Computed properties of K4Mg2SnSi (Amm2)

This crystal was built from Cs2MgPb (Cmcm) by replacing Pb by Si, then replacing 50% of the Si by Sn in an ordered pattern, then replacing Cs by K.

We optimised the atoms and lattice with plane-wave r2SCAN in VASP, keeping the symmetry. We then ran G0W0@r2SCAN (VASP) on the result. For comparison we relaxed it with PBEsol (VASP).

Computing times, on virtual CPUs of a shared Intel Xeon server
Method | k-points | One run
r2SCAN (VASP) | 4×4×4 | 3.3 min on 1 CPU
PBEsol (VASP) | 4×4×4 | 1.7 min on 1 CPU
LAK (VASP) | 4×4×4 | 3.9 min on 2 CPUs
mBEEF (VASP) | 4×4×4 | 3.7 min on 1 CPU
HSE06 (VASP) | 3×3×3 | 2.4 min on 12 CPUs
G0W0@r2SCAN (VASP) | 2×2×2 | 15 min on 16 CPUs
evGW@r2SCAN (VASP) | 2×2×2 | 8.5 min on 16 CPUs
One run is the wall time to compute the 8-atom cell from scratch, at fixed geometry with those k-points, plus any analysis of its bands, orbitals and charges, which differs between methods. Semilocal runs correct the energies, forces and stresses of HSE06 (VASP) for a coarse k-mesh, and a single run's time leaves them out.

The G0W0@r2SCAN gap is rough, as its basis and k-mesh aren't fully converged.

The crystal is orthorhombic (Amm2). Its primitive cell in extended XYZ format, in Å:
8
Lattice="5.4064 -4.264 0 5.4064 4.264 0 0 0 6.3882" pbc="T T T"
Mg 5.406 -4.175 6.342
Mg 5.406 -4.175 3.24
K 7.217 -1.182 1.597
K 3.548 1.1 4.791
K 7.265 1.1 4.791
K 3.596 -1.182 1.597
Sn 5.406 2.113 1.597
Si 5.406 -2.126 4.791

Band gap (eV): r2SCAN gives 0.44, G0W0@r2SCAN gives 0.62, PBEsol gives 0.14
Formation energy (eV/atom): r2SCAN gives −0.129, PBEsol gives −0.061
Volume per atom (Å³): r2SCAN gives 36.82, PBEsol gives 35.78
Bulk modulus (GPa): r2SCAN gives 15, PBEsol gives 15
Harmonic-mean hole mass (m_e): r2SCAN gives 1.00
Shear modulus (GPa): r2SCAN gives 9, PBEsol gives 9

In r2SCAN the gap is indirect; the valence edge is mainly Sn p and Si p; the conduction edge is mainly Sn s, Sn p, Si s and K s. evGW@r2SCAN tends to overestimate gaps. The self-consistent evGW@r2SCAN in the program VASP gives a band gap of 0.67 eV.

At 0 K, PBEsol finds no imaginary vibration at the zone centre.